Relaxed structures: Y2PtNiC

In Y2PtNiC, one Ni atom in 6 was replaced by Mn, Pd or Au. All runs used one cell of 30 atoms, in which the atoms and the lattice relaxed.

Y2PtNiC (P4/mmm), relaxed in PBEsol:
{"group": "P4/mmm", "cell": {"a": 4.904, "c": 3.581}, "sites": [["C", "1b", 0, 0, 0.5], ["Ni", "1a", 0, 0, 0], ["Pt", "1c", 0.5, 0.5, 0], ["Y", "2e", 0, 0.5, 0.5]]}

Y2PtNiC (P4/mmm), relaxed in HSE06:
{"group": "P4/mmm", "cell": {"a": 4.951, "c": 3.596}, "sites": [["C", "1b", 0, 0, 0.5], ["Ni", "1a", 0, 0, 0], ["Pt", "1c", 0.5, 0.5, 0], ["Y", "2e", 0, 0.5, 0.5]]}

Y2PtNiC (P4/mmm), relaxed in HISS:
{"group": "P4/mmm", "cell": {"a": 4.953, "c": 3.582}, "sites": [["C", "1b", 0, 0, 0.5], ["Ni", "1a", 0, 0, 0], ["Pt", "1c", 0.5, 0.5, 0], ["Y", "2e", 0, 0.5, 0.5]]}

Mn substituting for Ni in Y2PtNiC (P4/mmm), 1 in 6, spin-polarized, relaxed in PBEsol:
{"group": "I4/mmm", "cell": {"a": 6.93, "c": 21.549}, "sites": [["C", "4e", 0, 0, 0.0835], ["C", "4e", 0, 0, 0.251], ["C", "4e", 0, 0, 0.4171], ["Mn", "2a", 0, 0, 0], ["Ni", "2b", 0, 0, 0.5], ["Ni", "4e", 0, 0, 0.1676], ["Ni", "4e", 0, 0, 0.3343], ["Pt", "4c", 0, 0.5, 0], ["Pt", "8g", 0, 0.5, "1/6"], ["Y", "8f", 0.25, 0.25, 0.25], ["Y", "16m", 0.2491, 0.2491, 0.0832]]}

Pd substituting for Ni in Y2PtNiC (P4/mmm), 1 in 6, relaxed in PBEsol:
{"group": "I4/mmm", "cell": {"a": 6.929, "c": 21.773}, "sites": [["C", "4e", 0, 0, 0.0896], ["C", "4e", 0, 0, 0.253], ["C", "4e", 0, 0, 0.4175], ["Ni", "2b", 0, 0, 0.5], ["Ni", "4e", 0, 0, 0.1708], ["Ni", "4e", 0, 0, 0.3348], ["Pd", "2a", 0, 0, 0], ["Pt", "4c", 0, 0.5, 0], ["Pt", "8g", 0, 0.5, 0.1677], ["Y", "8f", 0.25, 0.25, 0.25], ["Y", "16m", 0.2493, 0.2493, 0.4157]]}

Pd substituting for Ni in Y2PtNiC (P4/mmm), 1 in 6, relaxed in r2SCAN:
{"group": "I4/mmm", "cell": {"a": 7.004, "c": 21.859}, "sites": [["C", "4e", 0, 0, 0.0902], ["C", "4e", 0, 0, 0.2533], ["C", "4e", 0, 0, 0.4175], ["Ni", "2b", 0, 0, 0.5], ["Ni", "4e", 0, 0, 0.1712], ["Ni", "4e", 0, 0, 0.3349], ["Pd", "2a", 0, 0, 0], ["Pt", "4c", 0, 0.5, 0], ["Pt", "8g", 0, 0.5, 0.1679], ["Y", "8f", 0.25, 0.25, 0.25], ["Y", "16m", 0.2495, 0.2495, 0.4158]]}

Au substituting for Ni in Y2PtNiC (P4/mmm), 1 in 6, relaxed in PBEsol:
{"group": "I4/mmm", "cell": {"a": 6.933, "c": 21.862}, "sites": [["Au", "2a", 0, 0, 0], ["C", "4e", 0, 0, 0.0911], ["C", "4e", 0, 0, 0.2536], ["C", "4e", 0, 0, 0.4175], ["Ni", "2b", 0, 0, 0.5], ["Ni", "4e", 0, 0, 0.172], ["Ni", "4e", 0, 0, 0.335], ["Pt", "4c", 0, 0.5, 0], ["Pt", "8g", 0, 0.5, 0.1683], ["Y", "8f", 0.25, 0.25, 0.25], ["Y", "16m", 0.2486, 0.2486, 0.415]]}

Au substituting for Ni in Y2PtNiC (P4/mmm), 1 in 6, relaxed in r2SCAN:
{"group": "I4/mmm", "cell": {"a": 7.008, "c": 21.947}, "sites": [["Au", "2a", 0, 0, 0], ["C", "4e", 0, 0, 0.0915], ["C", "4e", 0, 0, 0.2539], ["C", "4e", 0, 0, 0.4175], ["Ni", "2b", 0, 0, 0.5], ["Ni", "4e", 0, 0, 0.1723], ["Ni", "4e", 0, 0, 0.335], ["Pt", "4c", 0, 0.5, 0], ["Pt", "8g", 0, 0.5, 0.1684], ["Y", "8f", 0.25, 0.25, 0.25], ["Y", "16m", 0.2486, 0.2486, 0.4151]]}

Au substituting for Ni in Y2PtNiC (P4/mmm), 1 in 6, relaxed in HSE06:
{"group": "I4/mmm", "cell": {"a": 7.0, "c": 21.966}, "sites": [["Au", "2a", 0, 0, 0], ["C", "4e", 0, 0, 0.0917], ["C", "4e", 0, 0, 0.2544], ["C", "4e", 0, 0, 0.4177], ["Ni", "2b", 0, 0, 0.5], ["Ni", "4e", 0, 0, 0.1727], ["Ni", "4e", 0, 0, 0.3353], ["Pt", "4c", 0, 0.5, 0], ["Pt", "8g", 0, 0.5, 0.1688], ["Y", "8f", 0.25, 0.25, 0.25], ["Y", "16m", 0.249, 0.249, 0.4152]]}

Au substituting for Ni in Y2PtNiC (P4/mmm), 1 in 6, relaxed in HISS:
{"group": "I4/mmm", "cell": {"a": 7.002, "c": 21.891}, "sites": [["Au", "2a", 0, 0, 0], ["C", "4e", 0, 0, 0.0919], ["C", "4e", 0, 0, 0.2548], ["C", "4e", 0, 0, 0.4179], ["Ni", "2b", 0, 0, 0.5], ["Ni", "4e", 0, 0, 0.173], ["Ni", "4e", 0, 0, 0.3355], ["Pt", "4c", 0, 0.5, 0], ["Pt", "8g", 0, 0.5, 0.1691], ["Y", "8f", 0.25, 0.25, 0.25], ["Y", "16m", 0.2492, 0.2492, 0.4152]]}
